La2Au4AgGa (R-3m)

The starting structure is that of LaAu2Hg (Fm-3m), with Hg replaced by equal parts of Ag and Ga in one ordered arrangement.

VASP relaxed the cell in PBE, with PBE PAW potentials (Ga_d, Ag, La, Au), a 450 eV cutoff, Gaussian smearing of 0.1 eV. A copy was also relaxed with the machine-learned potential MACE-MPA-0.

Computing times, on virtual CPUs of a shared server
Method | k-points | One run
PBE (VASP) | 8×8×8 | 2.6 min on 4 CPUs
r2SCAN (VASP) | 8×8×8 | 7.7 min on 4 CPUs
MACE-MPA-0 | n/a | under 1 s on 1 CPU
One run is the wall time to compute the 8-atom cell from scratch, at fixed geometry with those k-points, plus any analysis of its bands, orbitals and charges, which differs between methods.

A machine-learned potential finds that this structure, once disturbed, distorts and gains at least 25 meV per atom. The density of states is a broadened average over interpolated bands, and can be 20% or more from the value at the Fermi level itself.

Property | PBE | MACE-MPA-0
Formation energy (eV/atom) | −0.619 | −0.628
Volume per atom (Å³) | 22.85 | 23.04
Density of states at E_F (states/eV per atom) | 0.51 | n/a

It has no band gap in PBE.

At 0 K, MACE-MPA-0 finds almost no stiffness against one strain.

Trigonal, R-3m (No. 166, hexagonal axes), with a = 5.166 Å, c = 23.724 Å
Ga 3b (0, 0, 1/2)
Ag 3a (0, 0, 0)
La 6c (0, 0, 0.2507)
Au 6c (0, 0, 0.3837), 6c (0, 0, 0.1219)